Relaxed structures: YPdAuAg

In YPdAuAg, a fraction x of the Pd atoms was replaced by Pt. Every composition used one cell of 8 atoms with 2 of these sites, and the atoms and the lattice relaxed.

YPdAuAg (F222), relaxed in PBEsol (our DFT code):
{"group": "F222", "cell": {"a": 5.871, "b": 5.879, "c": 8.423}, "sites": [["Ag", "4b", 0, 0, 0.5], ["Au", "4d", 0.25, 0.25, 0.75], ["Pd", "4c", 0.25, 0.25, 0.25], ["Y", "4a", 0, 0, 0]]}

YPdAuAg (F222), relaxed in SG4 (VASP):
{"group": "F222", "cell": {"a": 5.867, "b": 5.873, "c": 8.425}, "sites": [["Ag", "4b", 0, 0, 0.5], ["Au", "4d", 0.25, 0.25, 0.75], ["Pd", "4c", 0.25, 0.25, 0.25], ["Y", "4a", 0, 0, 0]]}

Y2PdPtAu2Ag2 (C222), relaxed in SG4 (VASP):
{"group": "C222", "cell": {"a": 5.848, "b": 8.465, "c": 5.851}, "sites": [["Ag", "4k", 0.25, 0.25, 0.2525], ["Au", "2a", 0, 0, 0], ["Au", "2c", 0, 0.5, 0.5], ["Pd", "2d", 0, 0, 0.5], ["Pt", "2b", 0, 0.5, 0], ["Y", "4k", 0.25, 0.25, 0.7529]]}

Y2PdPtAu2Ag2 (C222), relaxed in r2SCAN (our DFT code):
{"group": "C222", "cell": {"a": 5.935, "b": 8.502, "c": 5.938}, "sites": [["Ag", "4k", 0.25, 0.25, 0.2542], ["Au", "2a", 0, 0, 0], ["Au", "2c", 0, 0.5, 0.5], ["Pd", "2d", 0, 0, 0.5], ["Pt", "2b", 0, 0.5, 0], ["Y", "4k", 0.25, 0.25, 0.7542]]}

Y2PdPtAu2Ag2 (C222), relaxed in HISS (our DFT code):
{"group": "C222", "cell": {"a": 5.946, "b": 8.536, "c": 5.911}, "sites": [["Ag", "4k", 0.25, 0.25, 0.2525], ["Au", "2a", 0, 0, 0], ["Au", "2c", 0, 0.5, 0.5], ["Pd", "2d", 0, 0, 0.5], ["Pt", "2b", 0, 0.5, 0], ["Y", "4k", 0.25, 0.25, 0.7537]]}

Y2PdPtAu2Ag2 (C222), relaxed in HSE06 (our DFT code):
{"group": "C222", "cell": {"a": 5.943, "b": 8.546, "c": 5.915}, "sites": [["Ag", "4k", 0.25, 0.25, 0.253], ["Au", "2a", 0, 0, 0], ["Au", "2c", 0, 0.5, 0.5], ["Pd", "2d", 0, 0, 0.5], ["Pt", "2b", 0, 0.5, 0], ["Y", "4k", 0.25, 0.25, 0.7539]]}

YPtAuAg (F222), relaxed in PBEsol (our DFT code):
{"group": "F222", "cell": {"a": 5.848, "b": 5.853, "c": 8.473}, "sites": [["Ag", "4b", 0, 0, 0.5], ["Au", "4d", 0.25, 0.25, 0.75], ["Pt", "4c", 0.25, 0.25, 0.25], ["Y", "4a", 0, 0, 0]]}

YPtAuAg (F222), relaxed in SG4 (VASP):
{"group": "F222", "cell": {"a": 5.844, "b": 5.846, "c": 8.466}, "sites": [["Ag", "4b", 0, 0, 0.5], ["Au", "4d", 0.25, 0.25, 0.75], ["Pt", "4c", 0.25, 0.25, 0.25], ["Y", "4a", 0, 0, 0]]}

YPtAuAg (F222), relaxed in r2SCAN (our DFT code):
{"group": "F222", "cell": {"a": 5.947, "b": 5.951, "c": 8.463}, "sites": [["Ag", "4b", 0, 0, 0.5], ["Au", "4d", 0.25, 0.25, 0.75], ["Pt", "4c", 0.25, 0.25, 0.25], ["Y", "4a", 0, 0, 0]]}
